GeSi7C8 (F-43m)

This crystal was built from SnSi7C8 (F-43m; itself made from SiC by substitution) by replacing Sn by Ge.

How was it computed?
The geometry is from r2SCAN (VASP, 520 eV cutoff) under symmetry constraints. Single-point runs followed with the hybrid HSE06 (VASP).

Computing times, on virtual CPUs of a shared Intel Xeon server
Method | k-points | One run
r2SCAN (VASP) | 5×5×5 | 2.1 min on 1 CPU
mBJ (VASP) | 5×5×5 | 2.2 min on 1 CPU
HSE06 (VASP) | 3×3×3 | 9.9 min on 2 CPUs
HSE12 (VASP) | 3×3×3 | 11 min on 2 CPUs
One run is the wall time to compute the 16-atom cell from scratch, at fixed geometry with those k-points, plus any analysis of its bands, orbitals and charges, which differs between methods.

The formation energy's elemental references include diamond-cubic C. For the thermal conductivity, force constants were fitted to randomly displaced supercells, with k-meshes of their own, for the phonons' Boltzmann equation with three-phonon, four-phonon and isotope scattering. The crystal is perfect, ordered and at its 0 K volume, and conduction and scattering by electrons are left out. With r2SCAN or PBEsol, half of about 90 measured crystals came within a fifth and nine in ten within a factor of 2, not counting the softest and most anharmonic, for which no value is given. Where no program gave Born charges under r2SCAN, PBEsol's were used, which in eleven tests changed a value by up to 4%. A random alloy can conduct several times less than an ordered one, and tens of times less if its masses differ widely. A learned potential lacks long-range dipole forces, and is typically 10 to 25% from DFT.

What does the calculation predict?
Property | Method and value
Band gap (eV) | r2SCAN gives 1.79, HSE06 gives 2.31
Formation energy (eV/atom) | r2SCAN gives −0.272
Volume per atom (Å³) | r2SCAN gives 10.52
Mean lattice thermal conductivity at 300 K (W/(m K)) | r2SCAN gives 205

In r2SCAN the gap is direct; the valence edge is mainly C p. The tight-binding model GFN1-xTB disagrees on the volume per atom, giving 11.39 Å³.

What is known of its stability?
At 0 K, r2SCAN finds no imaginary vibration at the zone centre.

Where are the atoms?
The crystal is cubic (F-43m). Its primitive cell in extended XYZ format, in Å:
16
Lattice="0 4.3821 4.3821 4.3821 0 4.3821 4.3821 4.3821 0" pbc="T T T"
C 3.317 3.317 5.448
C 1.095 3.287 3.287
C 1.095 1.095 1.095
C 3.287 1.095 3.287
C 3.317 5.448 3.317
C 5.448 5.448 5.448
C 5.448 3.317 3.317
C 3.287 3.287 1.095
Si 6.57 4.382 4.382
Si 4.382 4.382 2.195
Si 4.382 6.57 4.382
Si 2.191 2.191 2.191
Si 4.382 2.195 4.382
Si 4.382 4.382 6.57
Si 2.195 4.382 4.382
Ge 6.573 6.573 6.573